Relaxed structures: NbMo3

In NbMo3, every Nb atom was replaced by Ti or W. Each began in the structure of NbMo3, and the atoms and the lattice relaxed within its symmetry.

NbMo3 (P4/mmm), relaxed in PBE (Quantum ESPRESSO):
{"group": "P4/mmm", "cell": {"a": 4.517, "c": 3.196}, "sites": [["Mo", "1d", 0.5, 0.5, 0.5], ["Mo", "2f", 0, 0.5, 0], ["Nb", "1b", 0, 0, 0.5]]}

TiMo3 (P4/mmm), relaxed in PBEsol (our DFT code):
{"group": "P4/mmm", "cell": {"a": 4.415, "c": 3.123}, "sites": [["Mo", "1d", 0.5, 0.5, 0.5], ["Mo", "2f", 0, 0.5, 0], ["Ti", "1b", 0, 0, 0.5]]}

TiMo3 (P4/mmm), relaxed in PBE (Quantum ESPRESSO):
{"group": "P4/mmm", "cell": {"a": 4.464, "c": 3.159}, "sites": [["Mo", "1d", 0.5, 0.5, 0.5], ["Mo", "2f", 0, 0.5, 0], ["Ti", "1b", 0, 0, 0.5]]}

WMo3 (P4/mmm), relaxed in PBEsol (our DFT code):
{"group": "P4/mmm", "cell": {"a": 4.435, "c": 3.135}, "sites": [["Mo", "1d", 0.5, 0.5, 0.5], ["Mo", "2f", 0, 0.5, 0], ["W", "1b", 0, 0, 0.5]]}

WMo3 (P4/mmm), relaxed in PBE (Quantum ESPRESSO):
{"group": "P4/mmm", "cell": {"a": 4.48, "c": 3.167}, "sites": [["Mo", "1d", 0.5, 0.5, 0.5], ["Mo", "2f", 0, 0.5, 0], ["W", "1b", 0, 0, 0.5]]}

WMo3 (P4/mmm), held on the lattice of NbMo3, relaxed in PBEsol (our DFT code):
{"group": "P4/mmm", "cell": {"a": 4.47, "c": 3.162}, "sites": [["Mo", "1d", 0.5, 0.5, 0.5], ["Mo", "2f", 0, 0.5, 0], ["W", "1b", 0, 0, 0.5]]}

WMo3 (P4/mmm), held on the lattice of NbMo3, relaxed in PBE (Quantum ESPRESSO):
{"group": "P4/mmm", "cell": {"a": 4.517, "c": 3.196}, "sites": [["Mo", "1d", 0.5, 0.5, 0.5], ["Mo", "2f", 0, 0.5, 0], ["W", "1b", 0, 0, 0.5]]}
